Relaxed structures: Nb2AsP

Films of Nb2AsP with (010) faces were cut to different thicknesses. Each has the bulk's composition, and bare surfaces. Indices refer to the conventional cell of the ordered crystal (Imm2). On the tetragonal axes of the simpler crystal in which P and As aren't told apart, (010) is of the type {100}. The in-plane lattice was held at the bulk's, and all atoms relaxed.

Nb2AsP (Imm2), relaxed in r2SCAN+D3(BJ)-ATM:
{"group": "Imm2", "cell": {"a": 3.367, "b": 3.41, "c": 11.564}, "sites": [["As", "2b", 0, 0.5, 0.6672], ["Nb", "2a", 0, 0, 0.4957], ["Nb", "2b", 0, 0.5, 0.2543], ["P", "2a", 0, 0, 0.9175]]}

The (010) surface of Nb2AsP (Imm2), 5.1 Å film, relaxed in r2SCAN:
12
Lattice="3.3774 0 0 0 11.6165 0 0 0 16.4028" pbc="T T F"
Nb 0 2.887 6.533
As 0 7.707 6.537
Nb 1.689 0.135 6.611
P 1.689 4.671 6.554
As 1.689 2.025 8.201
Nb 0 5.691 8.201
Nb 1.689 8.823 8.201
P 0 10.792 8.201
Nb 1.689 0.135 9.792
P 1.689 4.671 9.849
Nb 0 2.887 9.869
As 0 7.707 9.866

The (010) surface of Nb2AsP (Imm2), 5.1 Å film, relaxed in r2SCAN+D3(BJ)-ATM:
12
Lattice="3.3666 0 0 0 11.5689 0 0 0 16.4028" pbc="T T F"
Nb 0 2.871 6.532
As 0 7.68 6.526
Nb 1.683 0.13 6.603
P 1.683 4.656 6.555
As 1.683 2.011 8.201
Nb 0 5.677 8.201
Nb 1.683 8.785 8.201
P 0 10.747 8.201
Nb 1.683 0.13 9.8
P 1.683 4.656 9.848
Nb 0 2.871 9.871
As 0 7.68 9.876

The (010) surface of Nb2AsP (Imm2), 8.5 Å film, relaxed in r2SCAN:
20
Lattice="3.3774 0 0 0 11.6165 0 0 0 19.8055" pbc="T T F"
As 0 7.699 6.417
Nb 1.689 0.153 6.632
Nb 0 2.826 6.561
P 1.689 4.618 6.574
Nb 0 5.767 8.107
Nb 1.689 8.762 8.138
P 0 10.708 8.153
As 1.689 1.981 8.293
Nb 0 3.065 9.903
P 1.689 4.95 9.903
As 0 7.772 9.903
Nb 1.689 11.561 9.903
As 1.689 1.981 11.513
Nb 0 5.767 11.698
Nb 1.689 8.762 11.667
P 0 10.708 11.653
Nb 1.689 0.153 13.173
Nb 0 2.826 13.244
P 1.689 4.618 13.231
As 0 7.699 13.388

The (010) surface of Nb2AsP (Imm2), 8.5 Å film, relaxed in r2SCAN+D3(BJ)-ATM:
20
Lattice="3.3666 0 0 0 11.5689 0 0 0 19.8055" pbc="T T F"
As 0 7.672 6.414
Nb 1.683 0.147 6.633
Nb 0 2.812 6.563
P 1.683 4.604 6.581
Nb 0 5.748 8.114
Nb 1.683 8.724 8.146
P 0 10.662 8.16
As 1.683 1.972 8.295
Nb 0 3.052 9.903
P 1.683 4.931 9.903
As 0 7.739 9.903
Nb 1.683 11.512 9.903
As 1.683 1.972 11.511
P 0 10.662 11.646
Nb 0 5.748 11.692
Nb 1.683 8.724 11.66
Nb 1.683 0.147 13.172
Nb 0 2.812 13.243
P 1.683 4.604 13.225
As 0 7.672 13.392

The (010) surface of Nb2AsP (Imm2), 11.9 Å film, relaxed in r2SCAN:
28
Lattice="3.3774 0 0 0 11.6165 0 0 0 23.2083" pbc="T T F"
As 0 7.673 6.395
Nb 0 2.799 6.581
P 1.689 4.597 6.557
Nb 1.689 0.155 6.655
Nb 0 5.739 8.078
Nb 1.689 8.764 8.087
P 0 10.713 8.161
As 1.689 1.982 8.321
As 0 7.778 9.836
Nb 0 3.038 9.946
P 1.689 4.922 9.891
Nb 1.689 11.559 9.919
As 1.689 1.957 11.604
Nb 0 5.82 11.604
Nb 1.689 8.758 11.604
P 0 10.644 11.604
Nb 0 3.038 13.263
P 1.689 4.922 13.317
Nb 1.689 11.559 13.289
As 0 7.778 13.373
As 1.689 1.982 14.887
P 0 10.713 15.047
Nb 0 5.739 15.13
Nb 1.689 8.764 15.121
Nb 1.689 0.155 16.554
Nb 0 2.799 16.627
P 1.689 4.597 16.651
As 0 7.673 16.813

The (010) surface of Nb2AsP (Imm2), 11.9 Å film, relaxed in PBEsol:
28
Lattice="3.3554 0 0 0 11.4509 0 0 0 23.2083" pbc="T T F"
As 0 7.569 6.393
Nb 0 2.763 6.595
P 1.678 4.551 6.605
Nb 1.678 0.12 6.67
Nb 0 5.668 8.116
Nb 1.678 8.635 8.114
P 0 10.555 8.196
As 1.678 1.953 8.321
As 0 7.672 9.848
Nb 0 2.987 9.947
P 1.678 4.857 9.904
Nb 1.678 11.393 9.927
As 1.678 1.932 11.604
Nb 0 5.731 11.604
Nb 1.678 8.633 11.604
P 0 10.501 11.604
Nb 0 2.987 13.261
P 1.678 4.857 13.304
Nb 1.678 11.393 13.282
As 0 7.672 13.36
As 1.678 1.953 14.888
P 0 10.555 15.013
Nb 0 5.668 15.092
Nb 1.678 8.635 15.094
Nb 1.678 0.12 16.538
Nb 0 2.763 16.613
P 1.678 4.551 16.603
As 0 7.569 16.815

The (010) surface of Nb2AsP (Imm2), 11.9 Å film, relaxed in r2SCAN+D3(BJ)-ATM:
28
Lattice="3.3666 0 0 0 11.5689 0 0 0 23.2083" pbc="T T F"
As 0 7.648 6.398
Nb 0 2.786 6.586
P 1.683 4.583 6.567
Nb 1.683 0.148 6.66
Nb 0 5.72 8.088
Nb 1.683 8.727 8.099
P 0 10.667 8.174
As 1.683 1.973 8.326
As 0 7.744 9.842
Nb 0 3.024 9.949
P 1.683 4.903 9.895
Nb 1.683 11.513 9.925
As 1.683 1.949 11.604
Nb 0 5.794 11.604
Nb 1.683 8.721 11.604
P 0 10.601 11.604
Nb 0 3.024 13.26
P 1.683 4.903 13.313
Nb 1.683 11.513 13.284
As 0 7.744 13.366
As 1.683 1.973 14.882
P 0 10.667 15.034
Nb 0 5.72 15.12
Nb 1.683 8.727 15.109
Nb 1.683 0.148 16.549
Nb 0 2.786 16.622
P 1.683 4.583 16.642
As 0 7.648 16.81

The (010) surface of Nb2AsP (Imm2), 15.3 Å film, relaxed in r2SCAN:
36
Lattice="3.3774 0 0 0 11.6165 0 0 0 26.6111" pbc="T T F"
As 0 7.666 6.372
P 1.689 4.583 6.546
Nb 0 2.786 6.577
Nb 1.689 0.148 6.657
Nb 0 5.732 8.059
Nb 1.689 8.758 8.067
P 0 10.709 8.166
As 1.689 1.978 8.322
As 0 7.768 9.813
P 1.689 4.912 9.872
Nb 1.689 11.562 9.927
Nb 0 3.023 9.955
As 1.689 1.96 11.625
Nb 0 5.802 11.573
Nb 1.689 8.763 11.562
P 0 10.653 11.611
Nb 0 3.01 13.306
P 1.689 4.896 13.306
As 0 7.78 13.306
Nb 1.689 11.57 13.306
As 1.689 1.96 14.986
Nb 0 5.802 15.038
Nb 1.689 8.763 15.049
P 0 10.653 15
Nb 0 3.023 16.656
P 1.689 4.912 16.739
Nb 1.689 11.562 16.684
As 0 7.768 16.798
As 1.689 1.978 18.289
P 0 10.709 18.445
Nb 1.689 8.758 18.544
Nb 0 5.732 18.552
Nb 1.689 0.148 19.954
Nb 0 2.786 20.034
P 1.689 4.583 20.065
As 0 7.666 20.239

The (010) surface of Nb2AsP (Imm2), 15.3 Å film, relaxed in PBEsol:
36
Lattice="3.3554 0 0 0 11.4509 0 0 0 26.6111" pbc="T T F"
As 0 7.56 6.38
Nb 0 2.75 6.598
P 1.678 4.537 6.605
Nb 1.678 0.112 6.681
Nb 0 5.661 8.11
Nb 1.678 8.627 8.106
P 0 10.549 8.209
As 1.678 1.948 8.328
As 0 7.661 9.837
P 1.678 4.848 9.895
Nb 1.678 11.395 9.942
Nb 0 2.974 9.96
As 1.678 1.936 11.627
Nb 0 5.714 11.587
Nb 1.678 8.639 11.572
P 0 10.51 11.622
Nb 0 2.96 13.306
P 1.678 4.828 13.306
As 0 7.676 13.306
Nb 1.678 11.406 13.306
As 1.678 1.936 14.984
Nb 0 5.714 15.024
Nb 1.678 8.639 15.039
P 0 10.51 14.989
Nb 0 2.974 16.651
P 1.678 4.848 16.716
Nb 1.678 11.395 16.669
As 0 7.661 16.774
As 1.678 1.948 18.283
P 0 10.549 18.402
Nb 0 5.661 18.501
Nb 1.678 8.627 18.505
Nb 1.678 0.112 19.93
Nb 0 2.75 20.013
P 1.678 4.537 20.006
As 0 7.56 20.231

The (010) surface of Nb2AsP (Imm2), 15.3 Å film, relaxed in r2SCAN+D3(BJ)-ATM:
36
Lattice="3.3666 0 0 0 11.5689 0 0 0 26.6111" pbc="T T F"
As 0 7.64 6.38
Nb 0 2.772 6.587
P 1.683 4.569 6.561
Nb 1.683 0.14 6.667
Nb 0 5.714 8.074
Nb 1.683 8.721 8.084
P 0 10.663 8.184
As 1.683 1.968 8.331
As 0 7.735 9.824
P 1.683 4.894 9.881
Nb 1.683 11.515 9.937
Nb 0 3.009 9.961
As 1.683 1.952 11.628
Nb 0 5.777 11.579
Nb 1.683 8.727 11.567
P 0 10.61 11.617
Nb 0 2.996 13.306
P 1.683 4.876 13.306
As 0 7.748 13.306
Nb 1.683 11.523 13.306
As 1.683 1.952 14.983
Nb 0 5.777 15.032
Nb 1.683 8.727 15.044
P 0 10.61 14.994
Nb 0 3.009 16.65
P 1.683 4.894 16.73
Nb 1.683 11.515 16.674
As 0 7.735 16.787
As 1.683 1.968 18.28
P 0 10.663 18.427
Nb 0 5.714 18.537
Nb 1.683 8.721 18.527
Nb 1.683 0.14 19.944
Nb 0 2.772 20.024
P 1.683 4.569 20.05
As 0 7.64 20.231
